Relaxed structures: MgIn2Bi

In MgIn2Bi, one In atom in 16 was replaced by Ge, Cd or Tl. All runs used one cell of 32 atoms, in which the atoms and the lattice relaxed.

MgIn2Bi (P4/mmm), relaxed in PBEsol (our DFT code):
{"group": "P4/mmm", "cell": {"a": 4.442, "c": 5.269}, "sites": [["Bi", "1c", 0.5, 0.5, 0], ["In", "2e", 0, 0.5, 0.5], ["Mg", "1a", 0, 0, 0]]}

MgIn2Bi (P4/mmm), relaxed in r2SCAN+SOC (our DFT code):
{"group": "P4/mmm", "cell": {"a": 4.413, "c": 5.535}, "sites": [["Bi", "1c", 0.5, 0.5, 0], ["In", "2e", 0, 0.5, 0.5], ["Mg", "1a", 0, 0, 0]]}

MgIn2Bi (P4/mmm), relaxed in HSEsol (our DFT code):
{"group": "P4/mmm", "cell": {"a": 4.398, "c": 5.362}, "sites": [["Bi", "1c", 0.5, 0.5, 0], ["In", "2e", 0, 0.5, 0.5], ["Mg", "1a", 0, 0, 0]]}

MgIn2Bi (P4/mmm), relaxed in HSE06 (our DFT code):
{"group": "P4/mmm", "cell": {"a": 4.438, "c": 5.466}, "sites": [["Bi", "1c", 0.5, 0.5, 0], ["In", "2e", 0, 0.5, 0.5], ["Mg", "1a", 0, 0, 0]]}

MgIn2Bi (P4/mmm), relaxed in LDA (CP2K):
{"group": "P4/mmm", "cell": {"a": 4.394, "c": 5.327}, "sites": [["Bi", "1c", 0.5, 0.5, 0], ["In", "2e", 0, 0.5, 0.5], ["Mg", "1a", 0, 0, 0]]}

Ge substituting for In in MgIn2Bi (P4/mmm), 1 in 16, relaxed in r2SCAN (our DFT code) (doubtful: this method may have relaxed the cell to another structure than the given one):
{"group": "Fmmm", "cell": {"a": 11.148, "b": 16.924, "c": 18.045}, "sites": [["Bi", "16j", 0.25, 0.25, 0.1112], ["Bi", "16n", 0.2287, 0, 0.1391], ["Ge", "4b", 0, 0, 0.5], ["In", "4a", 0, 0, 0], ["In", "8c", 0, 0.25, 0.25], ["In", "8h", 0, 0.2422, 0.5], ["In", "8i", 0, 0, 0.245], ["In", "16m", 0, 0.1152, 0.3728], ["In", "16m", 0, 0.1315, 0.1201], ["Mg", "16k", 0.25, 0.1411, 0.25], ["Mg", "16o", 0.2099, 0.1019, 0.5]]}

Ge substituting for In in MgIn2Bi (P4/mmm), 1 in 16, relaxed in PBEsol (our DFT code):
{"group": "Fmmm", "cell": {"a": 10.52, "b": 17.64, "c": 17.757}, "sites": [["Bi", "16k", 0.25, 0.1257, 0.25], ["Bi", "16o", 0.2447, 0.1226, 0.5], ["Ge", "4b", 0, 0, 0.5], ["In", "4a", 0, 0, 0], ["In", "8c", 0, 0.25, 0.25], ["In", "8h", 0, 0.2486, 0], ["In", "8i", 0, 0, 0.2486], ["In", "16m", 0, 0.1217, 0.3775], ["In", "16m", 0, 0.1241, 0.1245], ["Mg", "16j", 0.25, 0.25, 0.1235], ["Mg", "16n", 0.2438, 0, 0.3745]]}

Ge substituting for In in MgIn2Bi (P4/mmm), 1 in 16, relaxed in HSE06 (our DFT code):
{"group": "Fmmm", "cell": {"a": 10.822, "b": 17.71, "c": 17.747}, "sites": [["Bi", "16k", 0.25, 0.1253, 0.25], ["Bi", "16o", 0.2443, 0.1227, 0.5], ["Ge", "4b", 0, 0, 0.5], ["In", "4a", 0, 0, 0], ["In", "8c", 0, 0.25, 0.25], ["In", "8h", 0, 0.2485, 0], ["In", "8i", 0, 0, 0.2496], ["In", "16m", 0, 0.1213, 0.3784], ["In", "16m", 0, 0.124, 0.1249], ["Mg", "16j", 0.25, 0.25, 0.1242], ["Mg", "16n", 0.2444, 0, 0.3747]]}

Ge substituting for In in MgIn2Bi (P4/mmm), 1 in 16, relaxed in LDA (CP2K):
{"group": "Fmmm", "cell": {"a": 10.596, "b": 17.486, "c": 17.574}, "sites": [["Bi", "16k", 0.25, 0.1251, 0.25], ["Bi", "16o", 0.2449, 0.1233, 0.5], ["Ge", "4b", 0, 0, 0.5], ["In", "4a", 0, 0, 0], ["In", "8c", 0, 0.25, 0.25], ["In", "8h", 0, 0.2485, 0], ["In", "8i", 0, 0, 0.2492], ["In", "16m", 0, 0.1218, 0.378], ["In", "16m", 0, 0.124, 0.1247], ["Mg", "16j", 0.25, 0.25, 0.1248], ["Mg", "16n", 0.2443, 0, 0.375]]}

Cd substituting for In in MgIn2Bi (P4/mmm), 1 in 16, relaxed in r2SCAN (our DFT code):
{"group": "Fmmm", "cell": {"a": 10.979, "b": 17.435, "c": 17.826}, "sites": [["Bi", "16j", 0.25, 0.25, 0.1241], ["Bi", "16n", 0.2496, 0, 0.3748], ["Cd", "4b", 0, 0, 0.5], ["In", "4a", 0, 0, 0], ["In", "8c", 0, 0.25, 0.25], ["In", "8h", 0, 0.2489, 0], ["In", "8i", 0, 0, 0.2487], ["In", "16m", 0, 0.1237, 0.3753], ["In", "16m", 0, 0.1251, 0.1245], ["Mg", "16k", 0.25, 0.126, 0.25], ["Mg", "16o", 0.2354, 0.1241, 0.5]]}

Cd substituting for In in MgIn2Bi (P4/mmm), 1 in 16, relaxed in PBEsol (our DFT code):
{"group": "Fmmm", "cell": {"a": 10.473, "b": 17.065, "c": 18.522}, "sites": [["Bi", "16j", 0.25, 0.25, 0.1242], ["Bi", "16n", 0.2498, 0, 0.1255], ["Cd", "4b", 0, 0, 0.5], ["In", "4a", 0, 0, 0], ["In", "8c", 0, 0.25, 0.25], ["In", "8h", 0, 0.2458, 0], ["In", "8i", 0, 0, 0.2519], ["In", "16m", 0, 0.1241, 0.1263], ["In", "16m", 0, 0.1245, 0.3785], ["Mg", "16k", 0.25, 0.1259, 0.25], ["Mg", "16o", 0.2438, 0.1235, 0.5]]}

Cd substituting for In in MgIn2Bi (P4/mmm), 1 in 16, relaxed in HSE06 (our DFT code):
{"group": "Fmmm", "cell": {"a": 10.879, "b": 17.452, "c": 18.055}, "sites": [["Bi", "16j", 0.25, 0.25, 0.1242], ["Bi", "16n", 0.2497, 0, 0.3747], ["Cd", "4b", 0, 0, 0.5], ["In", "4a", 0, 0, 0], ["In", "8c", 0, 0.25, 0.25], ["In", "8h", 0, 0.2497, 0], ["In", "8i", 0, 0, 0.2492], ["In", "16m", 0, 0.1239, 0.3761], ["In", "16m", 0, 0.1249, 0.125], ["Mg", "16k", 0.25, 0.1259, 0.25], ["Mg", "16o", 0.2461, 0.1243, 0.5]]}

Cd substituting for In in MgIn2Bi (P4/mmm), 1 in 16, relaxed in LDA (CP2K):
{"group": "Fmmm", "cell": {"a": 10.583, "b": 17.057, "c": 18.116}, "sites": [["Bi", "16j", 0.25, 0.25, 0.123], ["Bi", "16n", 0.2492, 0, 0.1266], ["Cd", "4b", 0, 0, 0.5], ["In", "4a", 0, 0, 0], ["In", "8c", 0, 0.25, 0.25], ["In", "8h", 0, 0.2463, 0], ["In", "8i", 0, 0, 0.2513], ["In", "16m", 0, 0.124, 0.3777], ["In", "16m", 0, 0.1243, 0.1257], ["Mg", "16k", 0.25, 0.127, 0.25], ["Mg", "16o", 0.2412, 0.1216, 0.5]]}

Tl substituting for In in MgIn2Bi (P4/mmm), 1 in 16, relaxed in r2SCAN (our DFT code):
{"group": "Fmmm", "cell": {"a": 11.003, "b": 17.42, "c": 17.977}, "sites": [["Bi", "16j", 0.25, 0.25, 0.125], ["Bi", "16n", 0.2499, 0, 0.1254], ["In", "4a", 0, 0, 0], ["In", "8c", 0, 0.25, 0.25], ["In", "8h", 0, 0.2403, 0.5], ["In", "8i", 0, 0, 0.2458], ["In", "16m", 0, 0.1243, 0.3701], ["In", "16m", 0, 0.1277, 0.1233], ["Mg", "16k", 0.25, 0.1248, 0.25], ["Mg", "16o", 0.2301, 0.1258, 0], ["Tl", "4b", 0, 0, 0.5]]}

Tl substituting for In in MgIn2Bi (P4/mmm), 1 in 16, relaxed in PBEsol (our DFT code):
{"group": "Fmmm", "cell": {"a": 10.468, "b": 17.113, "c": 18.62}, "sites": [["Bi", "16j", 0.25, 0.25, 0.1247], ["Bi", "16n", 0.2496, 0, 0.1259], ["In", "4a", 0, 0, 0], ["In", "8c", 0, 0.25, 0.25], ["In", "8h", 0, 0.2443, 0.5], ["In", "8i", 0, 0, 0.2471], ["In", "16m", 0, 0.1246, 0.3716], ["In", "16m", 0, 0.1263, 0.1229], ["Mg", "16k", 0.25, 0.1256, 0.25], ["Mg", "16o", 0.245, 0.1251, 0], ["Tl", "4b", 0, 0, 0.5]]}

Tl substituting for In in MgIn2Bi (P4/mmm), 1 in 16, relaxed in r2SCAN+SOC (our DFT code):
{"group": "Fmmm", "cell": {"a": 11.033, "b": 17.339, "c": 18.104}, "sites": [["Bi", "16j", 0.25, 0.25, 0.1253], ["Bi", "16n", 0.2489, 0, 0.3752], ["In", "4a", 0, 0, 0], ["In", "8c", 0, 0.25, 0.25], ["In", "8h", 0, 0.2363, 0.5], ["In", "8i", 0, 0, 0.2425], ["In", "16m", 0, 0.1227, 0.3687], ["In", "16m", 0, 0.1292, 0.122], ["Mg", "16k", 0.25, 0.1242, 0.25], ["Mg", "16o", 0.2262, 0.1265, 0], ["Tl", "4b", 0, 0, 0.5]]}

Tl substituting for In in MgIn2Bi (P4/mmm), 1 in 16, relaxed in HSEsol (our DFT code):
{"group": "Fmmm", "cell": {"a": 10.703, "b": 17.203, "c": 18.084}, "sites": [["Bi", "16j", 0.25, 0.25, 0.1246], ["Bi", "16n", 0.2491, 0, 0.1261], ["In", "4a", 0, 0, 0], ["In", "8c", 0, 0.25, 0.25], ["In", "8h", 0, 0.2448, 0.5], ["In", "8i", 0, 0, 0.2475], ["In", "16m", 0, 0.1248, 0.3718], ["In", "16m", 0, 0.1265, 0.1232], ["Mg", "16k", 0.25, 0.1256, 0.25], ["Mg", "16o", 0.2456, 0.1246, 0], ["Tl", "4b", 0, 0, 0.5]]}

Tl substituting for In in MgIn2Bi (P4/mmm), 1 in 16, relaxed in HSE06 (our DFT code):
{"group": "Fmmm", "cell": {"a": 10.909, "b": 17.429, "c": 18.189}, "sites": [["Bi", "16j", 0.25, 0.25, 0.1245], ["Bi", "16n", 0.249, 0, 0.1262], ["In", "4a", 0, 0, 0], ["In", "8c", 0, 0.25, 0.25], ["In", "8h", 0, 0.2445, 0.5], ["In", "8i", 0, 0, 0.2471], ["In", "16m", 0, 0.1248, 0.3715], ["In", "16m", 0, 0.1268, 0.1232], ["Mg", "16k", 0.25, 0.1257, 0.25], ["Mg", "16o", 0.2447, 0.1246, 0], ["Tl", "4b", 0, 0, 0.5]]}

Tl substituting for In in MgIn2Bi (P4/mmm), 1 in 16, relaxed in LDA (CP2K):
{"group": "Fmmm", "cell": {"a": 10.607, "b": 17.145, "c": 18.138}, "sites": [["Bi", "16j", 0.25, 0.25, 0.1239], ["Bi", "16n", 0.2489, 0, 0.1267], ["In", "4a", 0, 0, 0], ["In", "8c", 0, 0.25, 0.25], ["In", "8h", 0, 0.245, 0.5], ["In", "8i", 0, 0, 0.247], ["In", "16m", 0, 0.1245, 0.3715], ["In", "16m", 0, 0.1266, 0.1232], ["Mg", "16k", 0.25, 0.1266, 0.25], ["Mg", "16o", 0.2476, 0.1237, 0], ["Tl", "4b", 0, 0, 0.5]]}
